Relaxed structures: ZrTi2GeO8

A uniaxial stress strained ZrTi2GeO8 along [010]. Positive strain is tensile. Indices refer to the conventional cell of the ordered crystal (P2). The atoms and the rest of the lattice relaxed, so that the only stress is the imposed one.

ZrTi2GeO8 (P2), relaxed in PBE (Quantum ESPRESSO):
{"group": "P2", "cell": {"a": 5.412, "b": 5.42, "c": 5.687, "beta": 118.38}, "sites": [["Ge", "1c", 0.5, 0.4957, 0], ["O", "2e", 0.2049, 0.0107, 0.3952], ["O", "2e", 0.2154, 0.7458, 0.9266], ["O", "2e", 0.2929, 0.2521, 0.0822], ["O", "2e", 0.3151, 0.49, 0.614], ["Ti", "1a", 0, 0.0063, 0], ["Ti", "1d", 0.5, 0.2503, 0.5], ["Zr", "1b", 0, 0.7505, 0.5]]}

ZrTi2GeO8 (P2), -1.5% uniaxial strain along [010], relaxed in PBE (Quantum ESPRESSO):
{"group": "P2", "cell": {"a": 5.446, "b": 5.338, "c": 5.721, "beta": 118.4}, "sites": [["Ge", "1c", 0.5, 0.4957, 0], ["O", "2e", 0.2045, 0.0105, 0.3936], ["O", "2e", 0.2147, 0.7456, 0.9251], ["O", "2e", 0.2934, 0.2521, 0.0829], ["O", "2e", 0.316, 0.4904, 0.6149], ["Ti", "1a", 0, 0.006, 0], ["Ti", "1d", 0.5, 0.2507, 0.5], ["Zr", "1b", 0, 0.7505, 0.5]]}

ZrTi2GeO8 (P2), +1.5% uniaxial strain along [010], relaxed in PBE (Quantum ESPRESSO):
{"group": "P2", "cell": {"a": 5.379, "b": 5.501, "c": 5.655, "beta": 118.36}, "sites": [["Ge", "1c", 0.5, 0.4957, 0], ["O", "2e", 0.2052, 0.0109, 0.3967], ["O", "2e", 0.216, 0.746, 0.928], ["O", "2e", 0.2924, 0.252, 0.0817], ["O", "2e", 0.3142, 0.4896, 0.6133], ["Ti", "1a", 0, 0.0066, 0], ["Ti", "1d", 0.5, 0.25, 0.5], ["Zr", "1b", 0, 0.7505, 0.5]]}

ZrTi2GeO8 (P2), +3% uniaxial strain along [010], relaxed in PBE (Quantum ESPRESSO):
{"group": "P2", "cell": {"a": 5.347, "b": 5.582, "c": 5.624, "beta": 118.33}, "sites": [["Ge", "1c", 0.5, 0.4956, 0], ["O", "2e", 0.2054, 0.0111, 0.3982], ["O", "2e", 0.2165, 0.7463, 0.9292], ["O", "2e", 0.2921, 0.2519, 0.0814], ["O", "2e", 0.3134, 0.4894, 0.6126], ["Ti", "1a", 0, 0.0069, 0], ["Ti", "1d", 0.5, 0.2496, 0.5], ["Zr", "1b", 0, 0.7504, 0.5]]}

ZrTi2GeO8 (P2), +3% uniaxial strain along [010], other dimensions held, relaxed in PBE (Quantum ESPRESSO):
{"group": "P2", "cell": {"a": 5.412, "b": 5.582, "c": 5.687, "beta": 118.38}, "sites": [["Ge", "1c", 0.5, 0.4957, 0], ["O", "2e", 0.2047, 0.011, 0.3963], ["O", "2e", 0.2146, 0.7463, 0.9258], ["O", "2e", 0.2929, 0.2515, 0.0837], ["O", "2e", 0.3147, 0.4896, 0.6145], ["Ti", "1a", 0, 0.0072, 0], ["Ti", "1d", 0.5, 0.2496, 0.5], ["Zr", "1b", 0, 0.7508, 0.5]]}
